Relaxed structures: RbLiZnO2

The amount of S in RbLiZnO2 was varied, by putting it in place of one O atom (3-fold site) in cells of 60, 30 and 20 atoms. In each cell the atoms and the lattice relaxed.

RbLiZnO2 (C2/m), relaxed in HSE06:
{"group": "C2/m", "cell": {"a": 10.875, "b": 3.389, "c": 8.454, "beta": 117.68}, "sites": [["Li", "4i", 0.1614, 0, 0.4513], ["O", "4i", 0.0291, 0, 0.7886], ["O", "4i", 0.1577, 0.5, 0.5554], ["Rb", "4i", 0.167, 0.5, 0.1339], ["Zn", "4i", 0.0369, 0.5, 0.673]]}

RbLiZnO2 (C2/m), relaxed in PBEsol:
{"group": "C2/m", "cell": {"a": 10.823, "b": 3.372, "c": 8.357, "beta": 117.91}, "sites": [["Li", "4i", 0.1597, 0, 0.4491], ["O", "4i", 0.0296, 0, 0.7922], ["O", "4i", 0.1591, 0.5, 0.5573], ["Rb", "4i", 0.1667, 0.5, 0.1323], ["Zn", "4i", 0.0386, 0.5, 0.6751]]}

RbLiZnO2 (C2/m), relaxed in r2SCAN+D4:
{"group": "C2/m", "cell": {"a": 10.812, "b": 3.371, "c": 8.376, "beta": 117.72}, "sites": [["Li", "4i", 0.1608, 0, 0.4496], ["O", "4i", 0.0287, 0, 0.7904], ["O", "4i", 0.1584, 0.5, 0.5563], ["Rb", "4i", 0.1669, 0.5, 0.1313], ["Zn", "4i", 0.0376, 0.5, 0.6741]]}

S substituting for O (3-fold site) in RbLiZnO2 (C2/m), 4.17% S, relaxed in HSE06:
60
Lattice="-4.4535 -1.5143 -8.043 5.7824 -1.5002 -7.1506 0.0153 -10.8905 -0.0028" pbc="T T T"
Rb 1.253 -7.181 -14.149
O 1.188 -4.191 -13.552
Zn 1.126 -10.128 -12.735
O -0.673 -6.485 -11.953
Li -0.68 -8.472 -11.94
O 1.029 -11.907 -11.829
O 2.745 -6.481 -11.661
Li 1.026 -3.052 -11.725
Li 2.741 -8.484 -11.582
Li -0.754 -12.411 -11.181
Li 0.967 -6.925 -11.053
O -0.747 -3.493 -11.131
Li 2.694 -12.383 -10.988
O 0.944 -8.91 -11.036
O 2.67 -3.477 -10.855
Zn 0.737 -10.668 -10.18
Zn -0.825 -5.275 -10.248
Zn 2.595 -5.245 -9.965
O -2.599 -5.808 -9.534
O -0.951 -11.277 -9.421
O 0.814 -5.784 -9.253
O 4.227 -5.779 -8.955
Rb -2.653 -2.796 -8.963
S 2.501 -11.186 -8.792
Rb -0.93 -8.245 -8.788
Rb 0.684 -2.889 -8.562
Rb 2.468 -8.071 -8.458
Rb 4.228 -2.884 -8.253
Rb -2.819 -11.12 -6.921
Rb -1.136 -5.676 -6.703
Rb 0.509 -11.139 -6.426
Rb 2.281 -5.623 -6.356
O -2.878 -8.118 -6.291
Rb 4.054 -11.134 -6.117
O -1.184 -2.686 -6.104
O 0.532 -8.071 -5.971
O 2.226 -2.703 -5.773
O 3.944 -8.066 -5.673
Zn -2.962 -3.204 -5.405
Zn -1.247 -8.623 -5.287
Zn 0.44 -3.209 -5.09
Zn 2.166 -8.64 -4.993
Zn 3.868 -3.204 -4.791
O -1.304 -10.402 -4.378
Li -1.344 -1.547 -4.277
Li 0.389 -6.962 -4.192
O 0.379 -4.976 -4.206
O 2.091 -10.421 -4.104
Li 2.072 -1.563 -4.027
O -1.366 -7.405 -3.583
Li -1.391 -5.42 -3.604
Li 0.342 -10.901 -3.431
O 0.301 -1.983 -3.385
O 2.014 -7.412 -3.267
Li 2.013 -5.427 -3.281
Zn -1.306 -9.163 -2.703
Zn 0.23 -3.766 -2.502
Zn 1.941 -9.185 -2.404
O 0.228 -9.767 -1.664
Rb 0.089 -6.736 -1.045

S substituting for O (3-fold site) in RbLiZnO2 (C2/m), 4.17% S, relaxed in PBEsol:
60
Lattice="-4.4366 -1.5048 -7.9207 5.7445 -1.4907 -7.033 0.0148 -10.8445 0.0019" pbc="T T T"
Rb 1.234 -7.141 -13.94
O 1.173 -4.156 -13.362
Zn 1.106 -10.09 -12.549
Li -0.688 -8.44 -11.767
O -0.68 -6.46 -11.777
O 1.01 -11.859 -11.654
Li 1.012 -3.044 -11.556
O 2.72 -6.455 -11.486
Li 2.717 -8.457 -11.418
Li -0.762 -12.345 -10.984
Li 0.95 -6.882 -10.86
O -0.756 -3.467 -10.939
Li 2.668 -12.31 -10.796
O 0.926 -8.858 -10.847
O 2.644 -3.449 -10.659
Zn -2.51 -10.64 -10.261
Zn -0.832 -5.239 -10.067
Zn 0.724 -10.609 -9.999
Zn 2.57 -5.211 -9.784
O -2.596 -5.786 -9.35
O -0.956 -11.23 -9.232
O 0.798 -5.764 -9.072
O 4.194 -5.76 -8.776
Rb -2.649 -2.788 -8.796
S 2.479 -11.138 -8.648
Rb -0.935 -8.209 -8.633
Rb 0.677 -2.872 -8.42
Rb 2.446 -8.048 -8.317
Rb 4.192 -2.867 -8.114
Rb -2.809 -11.061 -6.824
Rb -1.134 -5.645 -6.613
Rb 0.491 -11.091 -6.338
Rb 2.265 -5.597 -6.28
O -2.866 -8.071 -6.217
Rb 4.038 -11.086 -6.029
O -1.182 -2.661 -6.033
O 0.528 -8.032 -5.908
O 2.211 -2.684 -5.712
O 3.918 -8.027 -5.612
Zn -2.95 -3.198 -5.335
Zn -1.241 -8.594 -5.219
Zn 0.436 -3.203 -5.025
Zn 2.151 -8.616 -4.928
Zn 3.843 -3.198 -4.728
O -1.296 -10.363 -4.322
O 0.375 -4.96 -4.151
Li -1.339 -1.549 -4.227
Li 0.387 -6.94 -4.139
O 2.077 -10.383 -4.044
Li 2.058 -1.56 -3.974
O -1.361 -7.363 -3.512
Li -1.388 -5.386 -3.53
Li 0.335 -10.845 -3.355
O 0.296 -1.967 -3.314
O 1.998 -7.373 -3.194
Li 1.997 -5.392 -3.21
Zn -1.304 -9.113 -2.642
Zn 0.225 -3.739 -2.44
O 0.219 -9.729 -1.596
Rb 0.086 -6.709 -1.01

S substituting for O (3-fold site) in RbLiZnO2 (C2/m), 4.17% S, relaxed in r2SCAN:
60
Lattice="-4.4437 -1.5149 -7.9793 5.7617 -1.5008 -7.0895 0.0157 -10.8703 -0.0076" pbc="T T T"
Rb 1.244 -7.167 -14.057
O 1.181 -4.181 -13.448
Zn 1.115 -10.119 -12.642
Li -0.684 -8.463 -11.857
O -0.678 -6.48 -11.864
O 1.018 -11.892 -11.743
O 2.731 -6.476 -11.569
Li 1.019 -3.054 -11.639
Li 2.729 -8.476 -11.506
Li -0.758 -12.391 -11.082
Li 0.957 -6.915 -10.955
O -0.751 -3.49 -11.035
Li 2.681 -12.359 -10.892
O 0.934 -8.894 -10.947
O 2.656 -3.472 -10.755
Zn -0.829 -5.266 -10.158
Zn 0.73 -10.647 -10.095
Zn 2.582 -5.235 -9.873
O -2.596 -5.808 -9.444
O -0.952 -11.266 -9.331
O 0.805 -5.784 -9.166
O 4.211 -5.779 -8.869
Rb -2.651 -2.804 -8.862
S 2.491 -11.172 -8.736
Rb -0.932 -8.246 -8.696
Rb 0.676 -2.893 -8.478
Rb 2.456 -8.065 -8.385
Rb 4.211 -2.889 -8.17
Rb -2.812 -11.095 -6.88
Rb -1.133 -5.661 -6.673
Rb 0.495 -11.119 -6.394
O -2.871 -8.097 -6.253
Rb 2.274 -5.61 -6.33
Rb 4.051 -11.114 -6.084
O -1.184 -2.675 -6.062
O 0.531 -8.056 -5.941
O 2.218 -2.691 -5.74
O 3.929 -8.052 -5.644
Zn -2.955 -3.206 -5.367
Zn -1.243 -8.614 -5.256
Zn 0.439 -3.208 -5.057
Zn 2.159 -8.635 -4.964
Zn 3.853 -3.204 -4.759
O -1.298 -10.387 -4.354
Li -1.341 -1.548 -4.253
Li 0.389 -6.952 -4.171
O 0.378 -4.969 -4.18
O 2.083 -10.406 -4.074
Li 2.065 -1.559 -4.001
O -1.361 -7.388 -3.555
Li -1.388 -5.409 -3.567
Li 0.338 -10.88 -3.395
O 0.299 -1.979 -3.351
O 2.006 -7.399 -3.236
Li 2.004 -5.418 -3.243
Zn -1.303 -9.141 -2.68
Zn 0.229 -3.756 -2.474
Zn 1.934 -9.165 -2.377
O 0.223 -9.755 -1.637
Rb 0.085 -6.736 -1.015

S substituting for O (3-fold site) in RbLiZnO2 (C2/m), 4.17% S, relaxed in r2SCAN+D4:
60
Lattice="-4.4332 -1.5095 -7.9468 5.7457 -1.4955 -7.0593 0.0155 -10.8404 -0.0059" pbc="T T T"
Rb 1.239 -7.142 -14.004
O 1.177 -4.165 -13.399
Zn 1.111 -10.089 -12.592
Li -0.685 -8.435 -11.81
O -0.678 -6.462 -11.814
O 1.014 -11.86 -11.694
Li 1.015 -3.04 -11.592
Li 2.72 -8.449 -11.459
O 2.723 -6.458 -11.52
Li -0.758 -12.358 -11.031
O -0.751 -3.477 -10.987
O 0.93 -8.865 -10.9
Li 0.953 -6.896 -10.906
Li 2.672 -12.324 -10.845
O 2.648 -3.459 -10.707
Zn -0.828 -5.25 -10.111
Zn 0.725 -10.616 -10.049
Zn 2.573 -5.22 -9.827
O -2.592 -5.793 -9.395
O -0.951 -11.236 -9.281
O 0.801 -5.768 -9.118
O 4.198 -5.764 -8.821
Rb -2.646 -2.8 -8.815
S 2.483 -11.142 -8.697
Rb -0.931 -8.222 -8.656
Rb 0.674 -2.885 -8.438
Rb 2.448 -8.045 -8.346
Rb 4.198 -2.88 -8.131
Rb -2.805 -11.059 -6.859
Rb -1.13 -5.642 -6.65
Rb 0.489 -11.087 -6.372
Rb 2.268 -5.591 -6.313
O -2.864 -8.072 -6.234
Rb 4.045 -11.082 -6.062
O -1.182 -2.665 -6.044
O 0.529 -8.032 -5.924
O 2.212 -2.681 -5.723
O 3.919 -8.028 -5.628
Zn -2.948 -3.196 -5.347
Zn -1.24 -8.589 -5.237
Zn 0.437 -3.198 -5.037
Zn 2.153 -8.612 -4.947
Zn 3.843 -3.194 -4.741
O -1.295 -10.36 -4.335
Li 0.388 -6.931 -4.156
O 0.377 -4.957 -4.162
Li -1.338 -1.54 -4.237
O 2.077 -10.379 -4.056
Li 2.059 -1.551 -3.986
O -1.358 -7.365 -3.539
Li -1.385 -5.396 -3.55
Li 0.336 -10.853 -3.376
O 0.298 -1.972 -3.335
O 2 -7.377 -3.221
Li 1.998 -5.405 -3.227
Zn -1.299 -9.115 -2.665
Zn 0.227 -3.745 -2.459
Zn 1.928 -9.14 -2.362
O 0.221 -9.73 -1.618
Rb 0.085 -6.717 -1.007

S substituting for O (3-fold site) in RbLiZnO2 (C2/m), 8.33% S, relaxed in HSE06:
30
Lattice="-5.1784 5.4423 -0.4534 -5.1638 -5.4565 -0.4483 -0.6709 -3.947 7.7579" pbc="T T T"
Rb -6.964 -4.204 0.632
Rb -3.538 -4.144 0.804
Rb -5.312 1.248 0.774
O -7.04 -1.154 1.102
O -5.327 4.297 1.249
O -3.596 -1.22 1.424
Zn -8.836 -1.703 1.766
Zn -5.399 -1.694 2.09
Zn -1.935 -1.689 2.392
O -8.912 -3.488 2.667
Li -7.209 -0.038 2.912
O -5.481 -3.464 3.002
Li -5.462 -5.485 3.066
Li -3.755 -0.078 3.224
O -2.007 -3.459 3.304
O -8.987 -0.47 3.477
Li -7.281 -3.955 3.621
O -5.564 -0.47 3.791
Li -5.518 1.496 3.772
Li -3.804 -3.948 3.852
O -2.069 -0.465 4.096
Zn -9.061 -2.231 4.362
Zn -5.765 -2.235 4.653
Zn -2.016 -2.23 4.979
O -7.483 -2.803 5.383
O -5.612 -8.25 5.548
Rb -9.192 -5.056 5.911
S -4 -2.742 6.076
Rb -7.393 0.103 6.165
Rb -5.844 -5.344 6.302

S substituting for O (3-fold site) in RbLiZnO2 (C2/m), 8.33% S, relaxed in PBEsol:
30
Lattice="-5.1479 5.4194 -0.4508 -5.1334 -5.4336 -0.4456 -0.659 -3.9304 7.6203" pbc="T T T"
Rb -6.905 -4.186 0.597
Rb -5.294 1.243 0.736
Rb -3.514 -4.12 0.766
O -6.997 -1.144 1.041
O -5.288 4.285 1.188
O -3.57 -1.202 1.356
Zn -8.779 -1.71 1.708
Zn -5.363 -1.695 2.026
Zn -1.918 -1.69 2.327
O -8.855 -3.482 2.602
Li -7.165 -0.048 2.837
O -5.446 -3.455 2.927
Li -5.422 -5.472 2.991
Li -3.727 -0.084 3.147
O -1.988 -3.45 3.228
O -8.931 -0.46 3.429
Li -7.234 -3.929 3.569
O -5.529 -0.46 3.732
Li -5.484 1.5 3.719
Li -3.779 -3.915 3.797
O -2.053 -0.455 4.035
Zn -9.005 -2.213 4.3
Zn -5.724 -2.217 4.585
Zn -2.004 -2.211 4.91
O -7.433 -2.799 5.323
O -5.58 -8.223 5.486
Rb -9.134 -5.052 5.823
S -3.97 -2.737 5.971
Rb -7.35 0.101 6.059
Rb -5.797 -5.324 6.197

S substituting for O (3-fold site) in RbLiZnO2 (C2/m), 8.33% S, relaxed in r2SCAN:
30
Lattice="-5.1609 5.4348 -0.4492 -5.1459 -5.4491 -0.4494 -0.6639 -3.9378 7.6771" pbc="T T T"
Rb -6.922 -4.196 0.603
Rb -5.308 1.248 0.744
Rb -3.523 -4.127 0.765
O -7.017 -1.15 1.069
O -5.303 4.294 1.219
O -3.581 -1.206 1.388
Zn -8.803 -1.71 1.734
Zn -5.378 -1.694 2.053
Zn -1.925 -1.689 2.354
O -8.879 -3.484 2.636
Li -7.185 -0.038 2.867
Li -5.437 -5.477 3.018
O -5.461 -3.458 2.957
Li -3.739 -0.074 3.178
O -1.995 -3.453 3.26
O -8.954 -0.466 3.447
Li -7.253 -3.946 3.592
Li -5.5 1.499 3.745
Li -3.789 -3.935 3.819
O -5.545 -0.463 3.752
O -2.058 -0.459 4.056
Zn -9.028 -2.221 4.326
Zn -5.742 -2.223 4.609
Zn -2.008 -2.218 4.935
O -7.453 -2.801 5.346
O -5.594 -8.241 5.508
Rb -9.159 -5.055 5.873
S -3.981 -2.739 6.001
Rb -7.366 0.095 6.119
Rb -5.822 -5.345 6.253

S substituting for O (3-fold site) in RbLiZnO2 (C2/m), 8.33% S, relaxed in r2SCAN+D4:
30
Lattice="-5.1475 5.4212 -0.4482 -5.1325 -5.4354 -0.4481 -0.6607 -3.9282 7.6402" pbc="T T T"
Rb -6.897 -4.184 0.593
Rb -5.299 1.247 0.733
Rb -3.513 -4.113 0.751
O -6.998 -1.146 1.053
O -5.288 4.284 1.202
O -3.571 -1.199 1.37
Zn -8.779 -1.707 1.72
Zn -5.362 -1.688 2.039
Zn -1.92 -1.684 2.339
O -8.856 -3.478 2.622
Li -7.166 -0.035 2.85
O -5.446 -3.451 2.94
Li -5.421 -5.461 3.001
O -1.989 -3.447 3.242
Li -3.728 -0.069 3.159
O -8.93 -0.463 3.431
Li -7.233 -3.937 3.576
O -5.53 -0.46 3.734
Li -5.485 1.493 3.729
Li -3.779 -3.926 3.801
O -2.052 -0.455 4.037
Zn -9.005 -2.215 4.31
Zn -5.727 -2.218 4.59
Zn -2.001 -2.213 4.915
O -7.433 -2.797 5.332
O -5.58 -8.223 5.493
Rb -9.135 -5.05 5.847
S -3.97 -2.738 5.975
Rb -7.346 0.094 6.097
Rb -5.806 -5.332 6.23

S substituting for O (3-fold site) in RbLiZnO2 (C2/m), 12.5% S, relaxed in HSE06:
20
Lattice="1.7398 5.4672 0.1826 -6.949 -0.0214 -0.7411 -2.279 1.4982 7.7505" pbc="T T T"
Rb -5.208 1.263 0.814
Rb -1.683 1.228 1.02
O -5.237 4.277 1.243
O -1.736 4.269 1.607
Zn -3.56 3.758 2.206
Zn -0.102 3.767 2.613
O -7.154 1.972 2.803
O -3.681 1.988 3.129
Li -5.429 5.372 3.083
Li -1.931 5.419 3.386
Li -5.49 1.474 3.695
O -3.724 4.993 3.902
Li -2.036 1.492 4.109
O -0.309 5 4.31
Zn -7.446 3.223 4.432
Zn -3.747 3.233 4.794
O -2.221 2.646 5.844
S -5.707 2.744 5.93
Rb -6.053 5.839 6.33
Rb -2.427 5.483 6.669

S substituting for O (3-fold site) in RbLiZnO2 (C2/m), 12.5% S, relaxed in PBEsol:
20
Lattice="1.7317 5.4486 0.1689 -6.9129 -0.0225 -0.6889 -2.3081 1.4917 7.584" pbc="T T T"
Rb -5.228 1.261 0.779
Rb -1.695 1.234 0.997
O -5.251 4.263 1.196
O -1.768 4.268 1.532
Zn -3.574 3.735 2.147
Zn -0.139 3.745 2.53
O -7.152 1.955 2.756
Li -5.427 5.339 3.026
O -3.682 1.975 3.058
Li -1.949 5.394 3.299
Li -5.484 1.488 3.656
O -3.729 4.985 3.851
Li -2.053 1.494 4.045
O -0.333 4.988 4.234
Zn -7.427 3.212 4.397
Zn -3.743 3.234 4.732
O -2.224 2.626 5.781
S -5.684 2.716 5.834
Rb -5.976 5.786 6.226
Rb -2.372 5.481 6.564

S substituting for O (3-fold site) in RbLiZnO2 (C2/m), 12.5% S, relaxed in r2SCAN:
20
Lattice="1.7353 5.4663 0.1669 -6.9313 -0.0215 -0.6721 -2.3396 1.5002 7.6507" pbc="T T T"
Rb -5.259 1.27 0.792
Rb -1.714 1.24 1.021
O -5.285 4.271 1.238
O -1.795 4.278 1.567
Zn -3.604 3.752 2.185
Zn -0.158 3.763 2.559
O -7.185 1.969 2.809
O -3.707 1.988 3.103
Li -5.457 5.368 3.073
Li -1.97 5.423 3.336
Li -5.509 1.485 3.694
O -3.751 4.998 3.882
Li -2.071 1.493 4.082
O -0.347 5.001 4.256
Zn -7.457 3.224 4.442
Zn -3.759 3.246 4.771
O -2.235 2.638 5.812
S -5.706 2.734 5.884
Rb -6.003 5.813 6.311
Rb -2.384 5.492 6.64

S substituting for O (3-fold site) in RbLiZnO2 (C2/m), 12.5% S, relaxed in r2SCAN+D4:
20
Lattice="1.7309 5.4525 0.1629 -6.9134 -0.0214 -0.6591 -2.3435 1.4953 7.6074" pbc="T T T"
Rb -5.259 1.269 0.779
Rb -1.713 1.241 1.014
O -5.282 4.26 1.224
O -1.8 4.269 1.546
Zn -3.603 3.742 2.17
Zn -0.167 3.753 2.539
O -7.175 1.961 2.799
O -3.702 1.981 3.086
Li -5.449 5.358 3.059
Li -1.972 5.413 3.313
Li -5.499 1.481 3.679
O -3.747 4.988 3.865
Li -2.072 1.486 4.065
O -0.353 4.99 4.233
Zn -7.443 3.215 4.43
Zn -3.751 3.238 4.753
O -2.233 2.628 5.796
S -5.693 2.721 5.86
Rb -5.978 5.789 6.285
Rb -2.37 5.481 6.616
